Relaxed structures: Y3Sc2In3N8

In Y3Sc2In3N8, one Sc atom in 4 (site 2 of 2) was replaced by Ti or Zr. All runs used one cell of 32 atoms, in which the atoms and the lattice relaxed.

Y3Sc2In3N8 (Pm), relaxed in PBE (VASP):
{"group": "Pm", "cell": {"a": 6.393, "b": 3.687, "c": 11.151, "beta": 90.1}, "sites": [["In", "1a", 0.6715, 0, 0.0101], ["In", "1a", 0.9972, 0, 0.7538], ["In", "1b", 0.1602, 0.5, 0.0065], ["N", "1a", 0.0017, 0, 0.064], ["N", "1a", 0.665, 0, 0.2933], ["N", "1a", 0.6766, 0, 0.8123], ["N", "1a", 0.9989, 0, 0.5544], ["N", "1b", 0.1574, 0.5, 0.8082], ["N", "1b", 0.1682, 0.5, 0.297], ["N", "1b", 0.497, 0.5, 0.0563], ["N", "1b", 0.5027, 0.5, 0.5607], ["Sc", "1a", 0.0012, 0, 0.2513], ["Sc", "1b", 0.4983, 0.5, 0.2465], ["Y", "1a", 0.6655, 0, 0.5], ["Y", "1b", 0.1689, 0.5, 0.5033], ["Y", "1b", 0.5029, 0.5, 0.7638]]}

Ti substituting for Sc (site 2 of 2) in Y3Sc2In3N8 (Pm), 1 in 4, spin-polarized, relaxed in PBE (VASP):
32
Lattice="0 -7.3564 0 6.3726 -3.6782 -0.0021 -0.0034 3.6782 11.1844" pbc="T T T"
In 5.359 -9.196 0.057
In 2.09 -7.353 0.131
In 5.351 -5.517 0.072
In 2.09 -3.682 0.131
N 3.208 -1.839 0.657
N 6.359 -7.356 0.752
N 3.205 -5.517 0.771
N 6.359 -3.679 0.752
Ti 3.194 -5.517 2.738
Sc 3.221 -1.839 2.743
Sc 6.346 -7.376 2.809
Sc 6.346 -3.658 2.809
N 2.215 -7.214 3.246
N 2.215 -3.82 3.246
N 5.296 -9.196 3.313
N 5.127 -5.517 3.292
Y 5.275 -5.517 5.626
Y 2.144 -3.702 5.568
Y 5.304 -1.839 5.622
Y 2.144 0.024 5.568
N 0.019 -3.672 6.158
N 3.164 -1.839 6.215
N 0.019 -0.006 6.158
N 3.165 -5.517 6.327
In 0.013 -3.677 8.421
In 0.013 -0.001 8.421
Y 3.161 -1.839 8.486
Y 3.161 -5.517 8.575
N 5.372 -5.517 9.029
N 5.355 -1.839 9.036
N 2.062 -3.659 9.11
N 2.062 -0.019 9.11

Zr substituting for Sc (site 2 of 2) in Y3Sc2In3N8 (Pm), 1 in 4, spin-polarized, relaxed in PBE (VASP):
32
Lattice="0 -7.4432 0 6.4606 -3.7216 -0.0017 -0.0026 3.7216 11.0134" pbc="T T T"
In 5.436 -9.304 0.068
In 2.096 -7.461 0.102
In 5.458 -5.582 0.058
In 2.096 -3.704 0.102
N 3.247 -5.582 0.614
N 3.248 -1.861 0.606
N 6.45 -7.444 0.74
N 6.45 -3.72 0.74
Zr 3.239 -5.582 2.715
Sc 3.265 -1.861 2.704
Sc 6.436 -7.465 2.806
Sc 6.436 -3.7 2.806
N 2.204 -7.394 3.235
N 2.204 -3.771 3.235
N 5.358 -9.304 3.261
N 5.303 -5.582 3.273
Y 5.363 -5.582 5.607
Y 2.171 -3.723 5.566
Y 5.365 -1.861 5.581
Y 2.171 0.002 5.566
N 0.015 -3.722 6.02
N 0.015 0 6.02
N 3.212 -5.582 6.186
N 3.214 -1.861 6.176
In 0.009 -3.721 8.289
In 0.009 -0.001 8.289
Y 3.213 -1.861 8.442
Y 3.213 -5.582 8.456
N 5.448 -5.582 8.842
N 5.448 -1.861 8.848
N 2.079 -3.719 8.895
N 2.079 -0.003 8.895
